Relaxed structures: Hf2SnGeO8

In Hf2SnGeO8, one O atom in 32 (site 4 of 4) was replaced by N, P or Cl. All runs used one cell of 48 atoms, in which the atoms and the lattice relaxed.

N substituting for O (site 4 of 4) in Hf2SnGeO8 (Cmm2), 1 in 32, spin-polarized, relaxed in r2SCAN:
48
Lattice="4.7211 6.3049 -4.7212 4.7095 -6.2875 -4.7096 -4.7172 -6.2962 -4.7056" pbc="T T T"
Hf 2.345 -7.811 -11.761
Sn 2.356 -4.768 -11.767
O 3.27 -3.155 -10.889
O 3.343 -6.291 -10.767
O 0.883 -11.101 -10.299
O 0.876 -7.748 -10.295
O 5.605 -4.829 -10.316
O 5.611 -1.407 -10.322
Hf 4.759 -3.118 -9.471
Hf -0.025 -9.431 -9.396
Ge -0.007 -6.28 -9.411
Ge 4.703 -6.263 -9.415
O 3.842 -1.482 -8.553
O -0.9 -7.729 -8.521
O -0.897 -4.829 -8.518
O 3.83 -4.79 -8.541
O 1.371 -6.299 -8.08
O 1.353 -0.012 -8.081
O 6.178 -3.155 -7.982
O 6.069 0.006 -8.049
O 1.394 -9.447 -7.92
O 1.422 -3.156 -7.936
Hf 2.383 -7.82 -7.094
Sn 2.376 -4.771 -7.087
Hf 2.392 -1.507 -7.103
Sn 2.345 1.527 -7.056
O -1.447 -3.178 -6.15
O -1.383 -6.299 -6.059
O 3.368 -6.299 -6.082
O 3.225 -3.156 -6.133
O 3.37 -0.012 -6.065
O 3.22 3.146 -6.117
O 0.92 -4.84 -5.632
O 0.908 -1.38 -5.619
O 5.6 1.491 -5.606
O 5.595 4.844 -5.599
Hf 0.118 -3.102 -4.829
Ge 0.005 -6.288 -4.717
Ge 4.7 -6.28 -4.705
Hf 4.697 3.162 -4.698
N -0.894 -4.814 -3.818
O 3.806 -4.829 -3.814
O -0.864 -1.459 -3.847
O 3.821 4.863 -3.824
O 1.439 -3.178 -3.264
O 1.346 -0.003 -3.345
Sn 2.346 1.52 -2.358
Hf 2.34 -1.524 -2.347

N substituting for O (site 4 of 4) in Hf2SnGeO8 (Cmm2), 1 in 32, spin-polarized, relaxed in PBEsol:
48
Lattice="4.7197 6.3109 -4.7198 4.7071 -6.2921 -4.7073 -4.722 -6.3015 -4.7094" pbc="T T T"
Hf 2.334 -7.82 -11.756
Sn 2.345 -4.77 -11.763
O 3.27 -3.151 -10.894
O 3.33 -6.304 -10.764
O 0.868 -11.096 -10.298
O 0.868 -7.765 -10.294
O 5.603 -4.829 -10.319
O 5.609 -1.404 -10.325
Hf 4.773 -3.113 -9.489
Hf -0.042 -9.433 -9.388
Ge -0.013 -6.285 -9.412
Ge 4.697 -6.268 -9.413
O 3.838 -1.495 -8.554
O -0.911 -7.736 -8.518
O -0.904 -4.828 -8.52
O 3.831 -4.777 -8.547
O 1.371 -6.313 -8.082
O 1.355 -0.022 -8.088
O 6.178 -3.151 -7.985
O 6.063 -0.002 -8.039
O 1.381 -9.448 -7.915
O 1.405 -3.153 -7.927
Hf 2.385 -7.829 -7.101
Sn 2.376 -4.773 -7.092
Hf 2.391 -1.51 -7.107
Sn 2.351 1.529 -7.067
O -1.449 -3.177 -6.152
O -1.396 -6.313 -6.059
O 3.366 -6.313 -6.087
O 3.211 -3.153 -6.121
O 3.372 -0.022 -6.071
O 3.211 3.155 -6.109
O 0.916 -4.844 -5.632
O 0.908 -1.378 -5.624
O 5.594 1.507 -5.596
O 5.591 4.838 -5.596
Hf 0.13 -3.103 -4.846
Ge -0.004 -6.292 -4.712
Ge 4.696 -6.285 -4.703
Hf 4.685 3.17 -4.686
O -0.864 -1.473 -3.851
N -0.888 -4.801 -3.827
O 3.804 -4.828 -3.812
O 3.815 4.867 -3.818
O 1.436 -3.177 -3.267
O 1.341 -0.012 -3.339
Sn 2.34 1.522 -2.354
Hf 2.333 -1.528 -2.343

N substituting for O (site 4 of 4) in Hf2SnGeO8 (Cmm2), 1 in 32, spin-polarized, relaxed in HSE06:
48
Lattice="4.7209 6.2974 -4.7209 4.7092 -6.28 -4.7093 -4.7155 -6.2887 -4.7037" pbc="T T T"
Hf 2.348 -7.799 -11.762
Sn 2.358 -4.761 -11.767
O 3.267 -3.154 -10.886
O 3.344 -6.278 -10.769
O 0.886 -11.094 -10.298
O 0.876 -7.735 -10.292
O 5.603 -4.823 -10.313
O 5.608 -1.409 -10.317
Hf 4.749 -3.12 -9.459
Ge -0.005 -6.272 -9.41
Ge 4.704 -6.255 -9.414
O 3.843 -1.476 -8.553
O -0.895 -7.721 -8.522
O -0.894 -4.824 -8.517
O 3.828 -4.792 -8.538
O 1.372 -6.286 -8.074
O 1.354 -0.007 -8.075
O 6.176 -3.154 -7.976
O 6.073 0.011 -8.049
O 1.401 -9.438 -7.922
O 1.43 -3.155 -7.94
Hf 2.38 -7.808 -7.09
Sn 2.373 -4.765 -7.083
Hf 2.391 -1.503 -7.1
Sn 2.342 1.526 -7.052
O -1.381 -6.287 -6.062
O 3.364 -6.286 -6.082
O -1.449 -3.175 -6.15
O 3.23 -3.155 -6.14
O 3.365 -0.007 -6.064
O 3.224 3.139 -6.122
O 0.919 -4.832 -5.628
O 0.906 -1.383 -5.616
O 5.6 1.483 -5.607
O 5.594 4.842 -5.598
Hf 0.108 -3.099 -4.818
Ge 0.009 -6.282 -4.718
Ge 4.701 -6.272 -4.704
Hf 4.696 -3.135 -4.695
Hf 4.701 3.154 -4.702
N -0.897 -4.818 -3.813
O 3.808 -4.824 -3.816
O -0.863 -1.452 -3.847
O 3.824 4.856 -3.827
O 1.44 -3.175 -3.261
O 1.35 0.002 -3.344
Sn 2.348 1.519 -2.359
Hf 2.343 -1.519 -2.349

P substituting for O (site 4 of 4) in Hf2SnGeO8 (Cmm2), 1 in 32, spin-polarized, relaxed in r2SCAN:
48
Lattice="4.7938 6.3733 -4.7935 4.7637 -6.328 -4.7633 -4.7154 -6.3507 -4.6848" pbc="T T T"
Hf 2.46 -7.864 -11.808
O 3.353 -3.163 -10.968
O 3.4 -6.304 -10.811
O 5.741 -1.427 -10.441
O 0.963 -11.151 -10.337
O 0.949 -7.845 -10.344
O 5.611 -4.852 -10.311
Hf 4.837 -3.087 -9.536
Ge 9.533 0.03 -9.546
Ge 0.052 -6.344 -9.439
Ge 4.74 -6.293 -9.439
Hf 0.019 -3.156 -9.414
O 3.887 -4.783 -8.586
O 3.912 -1.558 -8.611
O -0.83 -1.428 -8.559
O -0.85 -11.238 -8.543
O 6.244 -0.008 -8.159
O 1.467 -6.364 -8.145
O 6.269 -3.163 -8.053
O 1.402 -0.021 -8.132
O 1.331 -9.483 -7.856
O 1.394 -3.159 -7.854
Hf 2.509 -7.914 -7.208
Sn 2.46 -4.814 -7.16
Hf 2.494 -1.478 -7.194
Sn 7.164 1.567 -7.169
Sn -2.324 -4.806 -7.069
Sn 2.224 1.55 -6.924
O -1.277 -3.189 -6.288
O 3.445 -6.364 -6.166
O -1.335 -6.382 -6.149
O 3.153 -3.159 -6.093
O 3.432 -0.021 -6.101
O 3.186 3.218 -6.06
O 1.021 -4.934 -5.721
O 0.987 -1.218 -5.687
O 5.667 1.55 -5.694
O 5.674 4.856 -5.68
Hf 0.427 -3.039 -5.127
Ge 0.145 -6.389 -4.845
Hf 4.714 -3.156 -4.719
O -0.788 -1.505 -3.911
O 3.86 -1.428 -3.87
O 3.874 1.463 -3.88
P -0.906 -4.699 -3.793
O 1.589 -3.188 -3.424
O 1.348 0.024 -3.337
Hf 2.346 -1.536 -2.397

P substituting for O (site 4 of 4) in Hf2SnGeO8 (Cmm2), 1 in 32, spin-polarized, relaxed in PBEsol:
48
Lattice="4.7841 6.3829 -4.784 4.755 -6.3389 -4.7549 -4.7142 -6.3609 -4.6847" pbc="T T T"
Hf 2.445 -7.883 -11.782
O 3.348 -3.163 -10.963
O 3.378 -6.322 -10.79
O 5.736 -1.431 -10.436
O 0.939 -11.152 -10.324
O 0.937 -7.878 -10.33
O 5.599 -4.859 -10.299
Hf 4.847 -3.086 -9.547
Ge 9.514 0.027 -9.531
Ge 0.047 -6.356 -9.429
Ge 4.724 -6.305 -9.424
Hf -0.007 -3.156 -9.385
O 3.881 -4.771 -8.58
O 3.906 -1.573 -8.606
O -0.856 -11.257 -8.533
O -0.839 -1.428 -8.543
O 1.47 -6.386 -8.141
O 1.414 -0.029 -8.142
O 6.224 -0.022 -8.131
O 6.264 -3.163 -8.047
O 1.319 -9.491 -7.845
O 1.356 -3.156 -7.807
Hf 2.512 -7.933 -7.212
Sn 2.453 -4.823 -7.153
Hf 2.49 -1.48 -7.189
Sn 7.141 1.569 -7.151
Sn -2.333 -4.814 -7.056
Sn 2.225 1.551 -6.925
O -1.271 -3.192 -6.282
O 3.442 -6.386 -6.17
O -1.353 -6.404 -6.139
O 3.109 -3.156 -6.056
O 3.442 -0.03 -6.113
O 3.174 3.231 -6.047
O 1.012 -4.948 -5.711
O 0.993 -1.204 -5.693
O 5.654 1.57 -5.668
O 5.66 4.844 -5.666
Hf 0.457 -3.038 -5.157
Ge 0.13 -6.412 -4.83
Hf 4.685 -3.156 -4.693
O -0.779 -1.533 -3.92
O 3.844 -1.428 -3.86
O 3.863 1.465 -3.873
P -0.891 -4.678 -3.804
O 1.584 -3.192 -3.429
O 1.336 0.017 -3.322
Hf 2.328 -1.544 -2.39

P substituting for O (site 4 of 4) in Hf2SnGeO8 (Cmm2), 1 in 32, spin-polarized, relaxed in HSE06:
48
Lattice="4.796 6.3643 -4.7945 4.7646 -6.3171 -4.7631 -4.7163 -6.3407 -4.6833" pbc="T T T"
Hf 2.463 -7.847 -11.811
O 3.347 -3.16 -10.962
O 3.404 -6.288 -10.815
O 5.739 -1.43 -10.437
O 0.965 -11.142 -10.336
O 0.949 -7.824 -10.342
O 5.613 -4.841 -10.312
Hf 4.825 -3.089 -9.521
Ge 9.538 0.033 -9.547
Ge 0.052 -6.332 -9.44
Ge 4.743 -6.281 -9.44
Hf 0.027 -3.154 -9.421
O 3.888 -4.785 -8.583
O 3.916 -1.547 -8.61
O -0.827 -1.427 -8.563
O -0.849 -11.218 -8.543
O 6.251 0.001 -8.16
O 1.466 -6.348 -8.14
O 1.4 -0.015 -8.126
O 6.268 -3.16 -8.047
O 1.342 -9.471 -7.864
O 1.41 -3.157 -7.869
Hf 2.506 -7.899 -7.205
Sn 2.457 -4.806 -7.156
Hf 2.494 -1.473 -7.193
Sn 7.167 1.567 -7.172
Sn -2.322 -4.798 -7.069
Sn 2.221 1.549 -6.921
O -1.284 -3.185 -6.282
O -1.335 -6.364 -6.151
O 3.44 -6.347 -6.164
O 3.167 -3.157 -6.106
O 3.425 -0.014 -6.098
O 3.195 3.209 -6.072
O 1.017 -4.919 -5.718
O 0.985 -1.221 -5.685
O 5.668 1.539 -5.698
O 5.673 4.857 -5.682
Hf 0.413 -3.033 -5.111
Ge 0.149 -6.381 -4.847
Hf 4.723 -3.154 -4.727
O -0.787 -1.496 -3.91
O 3.866 -1.427 -3.872
O 3.878 1.463 -3.88
P -0.909 -4.706 -3.786
O 1.587 -3.184 -3.416
O 1.355 0.029 -3.34
Hf 2.35 -1.53 -2.398

Cl substituting for O (site 4 of 4) in Hf2SnGeO8 (Cmm2), 1 in 32, relaxed in r2SCAN:
48
Lattice="4.7971 6.3355 -4.7972 4.8032 -6.3446 -4.8033 -4.7011 -6.3401 -4.7071" pbc="T T T"
Hf 2.506 -7.891 -11.898
O 3.374 -3.198 -10.989
O 3.453 -6.354 -10.878
O 5.805 -1.6 -10.51
O 1.009 -11.182 -10.413
O 1.01 -1.494 -10.389
O 5.618 -4.875 -10.322
Ge 9.586 -0.003 -9.593
Ge 0.091 -6.338 -9.493
Ge 4.779 -6.339 -9.484
Hf 0.082 -3.168 -9.479
Hf 4.779 -3.167 -9.483
O 3.974 -1.471 -8.678
O -0.808 -4.875 -8.595
O 3.897 -4.862 -8.602
O -0.799 -1.46 -8.59
O 1.484 -6.384 -8.152
O 6.253 -0.04 -8.24
O 6.285 -3.198 -8.079
O 1.443 0.021 -8.119
O 1.453 -9.536 -7.976
O 1.481 -3.165 -7.956
Hf 2.538 -7.932 -7.242
Sn 2.463 -4.824 -7.167
Hf 2.534 -1.493 -7.238
Sn 7.188 1.525 -7.207
Sn -2.295 -4.811 -7.095
Sn 2.187 1.546 -6.891
O -1.298 -3.182 -6.264
O -1.262 -6.375 -6.16
O 3.447 -6.384 -6.188
O 3.251 -3.165 -6.185
O 3.266 3.144 -6.151
O 3.415 0.021 -6.147
O 1.008 -4.906 -5.712
O 5.685 -1.494 -5.715
O 1.015 -1.29 -5.719
O 5.703 1.498 -5.707
Hf 0.358 -3.016 -5.062
Ge 0.251 -6.476 -4.956
Hf 4.775 -3.168 -4.787
O 3.891 -4.875 -3.897
O -0.787 -1.552 -3.917
O 3.886 -1.46 -3.905
Cl -0.914 -4.744 -3.791
O 1.56 -3.182 -3.407
O 1.37 -0.01 -3.354
Hf 2.391 -1.546 -2.407

Cl substituting for O (site 4 of 4) in Hf2SnGeO8 (Cmm2), 1 in 32, relaxed in PBEsol:
48
Lattice="4.7944 6.3412 -4.7945 4.8005 -6.3505 -4.8006 -4.7028 -6.3458 -4.7088" pbc="T T T"
Hf 2.5 -7.902 -11.891
O 3.371 -3.193 -10.987
O 3.441 -6.368 -10.872
O 5.805 -1.61 -10.511
O 0.998 -4.832 -10.404
O 1.007 -1.509 -10.387
O 5.611 -4.87 -10.317
Ge 9.579 -0.004 -9.589
Ge 0.089 -6.345 -9.491
Ge 4.773 -6.347 -9.479
Hf 0.072 -3.166 -9.471
Hf 4.78 -3.163 -9.486
O 3.967 -1.478 -8.673
O -0.812 -4.873 -8.595
O 3.896 -4.85 -8.602
O -0.806 -1.466 -8.586
O 1.488 -6.4 -8.15
O 6.242 -0.053 -8.233
O 6.281 -3.193 -8.077
O 1.45 0.016 -8.126
O 1.451 -9.539 -7.979
O 1.457 -3.16 -7.93
Hf 2.543 -7.943 -7.249
Sn 2.459 -4.828 -7.165
Hf 2.529 -1.493 -7.234
Sn 7.179 1.528 -7.202
Sn -2.299 -4.813 -7.091
Sn 2.188 1.548 -6.894
O -1.294 -3.178 -6.263
O -1.267 -6.394 -6.154
O 3.444 -6.4 -6.194
O 3.224 -3.16 -6.163
O 3.42 0.016 -6.156
O 3.267 3.152 -6.15
O 1.001 -4.914 -5.707
O 5.698 -4.832 -5.704
O 5.682 -1.509 -5.713
O 1.019 -1.278 -5.725
Hf 0.376 -3.016 -5.081
Ge 0.247 -6.488 -4.953
Hf 4.765 -3.166 -4.778
O 3.889 -4.873 -3.894
O -0.783 -1.575 -3.923
O 3.88 -1.466 -3.899
Cl -0.904 -4.739 -3.802
O 1.557 -3.178 -3.412
O 1.366 -0.018 -3.346
Hf 2.385 -1.551 -2.405
